Crystal record: TaZrWMo (P4mm)

This crystal was derived from TaNbWMo (P4mm) by replacing Nb by Zr.

We optimised the atoms and lattice with plane-wave r2SCAN in our DFT code, keeping the symmetry. For comparison we relaxed it with the hybrid HSE06 (our DFT code).

Computing times, on virtual CPUs of a shared AMD EPYC server
Method | k-points | One run
r2SCAN (our DFT code) | 12×12×6 | 55 s on 1 CPU
SCAN+rVV10 (VASP) | 12×12×6 | not given
r2SCAN+SOC (our DFT code) | 12×12×6 | 2 min on 1 CPU
HSE06 (our DFT code) | 10×10×5 | 44 s on 4 CPUs
One run is the wall time to compute the 4-atom cell from scratch, at fixed geometry with those k-points, plus any analysis of its bands, orbitals and charges, which differs between methods.

The plasma energy is the unscreened one, from the bands' slopes on the Fermi surface, which was sampled on a fine grid of its own, and not on the k-mesh. It is not the plasmon's energy, which is shifted by transitions between bands. Among metals that have been measured, Drude fits to optical data mostly come within 10% of such values for simple and noble metals. They are up to about 40% lower for transition metals and their compounds, and lower still for strongly correlated ones. The mean over directions is a root mean square. Spin-orbit coupling can matter with Ta and W: in tests on metals with 5d elements, it lowered the plasma energy by 5% typically and 17% at most. The resistivity is only the part that phonons cause in a perfect, ordered crystal, by the Boltzmann equation with harmonic phonons and no thermal expansion. In tests, half of 74 compounds measured 1.1 to 2 times r2SCAN's value, or 1.2 to 2.1 times PBEsol's, in part from their defects. A quarter measured more, carbides often several times as much, and a few about a third less than was computed. Spin-orbit coupling is left out, and can matter with Ta or W: in tests with Ta, W, Re, Ir and Pt, leaving it out put the resistivity 4 to 36% low. The mean over directions is the inverse of the mean conductivity, and is near a polycrystal's value. HSE06 tends to make a metal's bands too wide and its moments too large, so a GGA is often nearer to measurement.

Method | Formation energy (eV/atom) | Volume per atom (Å³) | Resistivity from phonons at 300 K (mean over directions), in μΩ cm | Drude plasma energy (mean over directions), in eV
r2SCAN | 0.039 | 17.66 | 17.2 | 7.36
HSE06 | 0.076 | 17.55 | n/a | n/a

It has no band gap in r2SCAN. It has none in HSE06 either.

At 0 K, r2SCAN finds no imaginary vibration in a supercell of 128 atoms. In r2SCAN it is unstable against its elements.

{"space_group": "P4mm (No. 99)", "abc_angstrom": [3.258, 3.258, 6.654], "angles": [90, 90, 90], "sites": [["Zr", "1a", 0, 0, 0.4973], ["Mo", "1b", 0.5, 0.5, 0.2351], ["Ta", "1a", 0, 0, 0.9997], ["W", "1b", 0.5, 0.5, 0.7632]]}